Tetragonal MgTl2SiTe4 from first principles

The starting structure is a calculated one, made by putting other elements into a structure from the Materials Project or the Crystallography Open Database and relaxing it with the learned potential PET-OMat.

Structure relaxed by HSE06 in our DFT code. Also run on that structure: GLLB-SC (GPAW). Relaxed separately: r2SCAN (our DFT code) and the machine-learned potential PET-OMat-S.

Computing times, on virtual CPUs of a shared AMD EPYC server
Method | k-points | One run
HSE06 (our DFT code) | 4×4×4 | 97 s on 2 CPUs
HSE06 (VASP) | 3×3×3 | not given
r2SCAN (our DFT code) | 4×4×4 | 50 s on 1 CPU
GLLB-SC (GPAW) | 4×4×4 | not given
TASK (GPAW) | 4×4×4 | not given
DD-r2SCANH (VASP) | 3×3×3 | not given
PET-OMat-S | n/a | under 1 s on 1 CPU
One run is the wall time to compute the 8-atom cell from scratch, at fixed geometry with those k-points, plus any analysis of its bands, orbitals and charges, which differs between methods. One run of DD-r2SCANH (VASP) leaves out the run for its permittivity. Semilocal runs correct the energies, forces and stresses of HSE06 (VASP) for a coarse k-mesh, and a single run's time leaves them out.

Spin-orbit coupling is left out of the properties listed below, though the crystal holds Te and Tl.

The crystal is tetragonal (I-42m). Its primitive cell in POSCAR format:
MgTl2SiTe4
1.0
-4.2937 3.5111 -4.2937
4.2937 3.5111 4.2937
4.2937 -3.5111 -4.2937
Mg Si Te Tl
1 1 4 2
Direct
0 0 0
0.5 0.5 0
0.8846 0.8846 0.3311
0.4465 0.1154 0
0.5535 0.5535 0.6689
0.1154 0.4465 0
0 0.5 0.5
0.5 0 0.5

Mg has 4 Te at 2.82 Å; Si has 4 Te at 2.53 Å.

At 0 K, PBEsol in our DFT code finds no imaginary vibration at the zone centre.

Property | HSE06 | r2SCAN | PET-OMat-S | GLLB-SC
Band gap (eV) | 1.15 | 1.00 | n/a | 1.58
Formation energy (eV/atom) | −0.478 | −0.489 | −0.406 | n/a
Volume per atom (Å³) | 32.36 | 32.45 | 32.96 | n/a
Bulk modulus (GPa) | n/a | n/a | 20 | n/a
Harmonic-mean electron mass (m_e) | n/a | 0.419 | n/a | 0.442
Harmonic-mean hole mass (m_e) | n/a | 0.55 | n/a | 0.58

In HSE06 the gap is nearly direct. Local-orbital PBEsol in the program CP2K disagrees on the band gap, giving 0.17 eV. PBEsol in our DFT code disagrees on the band gap, giving 0.41 eV.